Relaxed structures: Ag2SnBiTe4

One point defect at a time was put into Ag2SnBiTe4: Sn vacancy; Ag-on-Sn antisite. The perfect cell has 32 atoms. Its lattice was held, and the atoms relaxed.

A neutral Sn vacancy in Ag2SnBiTe4 (P2/m), 32-atom cell, relaxed in r2SCAN:
{"group": "C2/m", "cell": {"a": 17.237, "b": 8.684, "c": 12.265, "beta": 90.85}, "sites": [["Ag", "2c", 0, 0, 0.5], ["Ag", "2d", 0, 0.5, 0.5], ["Ag", "4i", 0.2495, 0.5, 0.9991], ["Ag", "8j", 0.1243, 0.2484, 0.2485], ["Bi", "8j", 0.124, 0.2487, 0.7534], ["Sn", "2b", 0, 0.5, 0], ["Sn", "4i", 0.248, 0, 0.4986], ["Te", "4i", 0.0048, 0, 0.2736], ["Te", "4i", 0.0077, 0.5, 0.2508], ["Te", "4i", 0.2413, 0, 0.2529], ["Te", "4i", 0.2464, 0.5, 0.254], ["Te", "8j", 0.1256, 0.2611, 0.4931], ["Te", "8j", 0.1348, 0.2586, 0.0059]]}

A neutral Sn vacancy in Ag2SnBiTe4 (P2/m), 32-atom cell, relaxed in PBEsol:
{"group": "C2/m", "cell": {"a": 16.923, "b": 8.577, "c": 12.071, "beta": 91.33}, "sites": [["Ag", "2c", 0, 0, 0.5], ["Ag", "2d", 0, 0.5, 0.5], ["Ag", "4i", 0.2493, 0, 0.0004], ["Ag", "8j", 0.1243, 0.249, 0.2488], ["Bi", "8j", 0.1243, 0.2487, 0.7524], ["Sn", "2b", 0, 0.5, 0], ["Sn", "4i", 0.2478, 0, 0.4987], ["Te", "4i", 0.0086, 0, 0.2722], ["Te", "4i", 0.009, 0.5, 0.2542], ["Te", "4i", 0.2406, 0, 0.2479], ["Te", "4i", 0.243, 0.5, 0.2503], ["Te", "8j", 0.1219, 0.2585, 0.4916], ["Te", "8j", 0.1373, 0.2581, 0.0091]]}

A neutral Ag-on-Sn antisite in Ag2SnBiTe4 (P2/m), 32-atom cell, relaxed in r2SCAN:
{"group": "C2/m", "cell": {"a": 17.237, "b": 8.684, "c": 12.265, "beta": 90.85}, "sites": [["Ag", "2a", 0, 0, 0], ["Ag", "2c", 0, 0, 0.5], ["Ag", "2d", 0, 0.5, 0.5], ["Ag", "4i", 0.2432, 0.5, 0.9994], ["Ag", "8j", 0.1255, 0.2494, 0.2497], ["Bi", "8j", 0.1237, 0.2479, 0.7524], ["Sn", "2b", 0, 0.5, 0], ["Sn", "4i", 0.2495, 0, 0.4979], ["Te", "4i", 0.0056, 0, 0.2689], ["Te", "4i", 0.0074, 0.5, 0.2503], ["Te", "4i", 0.243, 0, 0.2455], ["Te", "4i", 0.2454, 0.5, 0.2468], ["Te", "8j", 0.1235, 0.2416, 0.006], ["Te", "8j", 0.1237, 0.2581, 0.4936]]}

A neutral Ag-on-Sn antisite in Ag2SnBiTe4 (P2/m), 32-atom cell, relaxed in PBEsol:
{"group": "C2/m", "cell": {"a": 16.923, "b": 8.577, "c": 12.071, "beta": 91.33}, "sites": [["Ag", "2a", 0, 0, 0], ["Ag", "2c", 0, 0, 0.5], ["Ag", "2d", 0, 0.5, 0.5], ["Ag", "4i", 0.2424, 0.5, 0.999], ["Ag", "8j", 0.1258, 0.2497, 0.2506], ["Bi", "8j", 0.1238, 0.248, 0.7521], ["Sn", "2b", 0, 0.5, 0], ["Sn", "4i", 0.25, 0, 0.4992], ["Te", "4i", 0.0088, 0, 0.2628], ["Te", "4i", 0.0089, 0.5, 0.2548], ["Te", "4i", 0.2417, 0.5, 0.2428], ["Te", "4i", 0.2421, 0, 0.2423], ["Te", "8j", 0.12, 0.2534, 0.4918], ["Te", "8j", 0.1258, 0.2368, 0.0089]]}
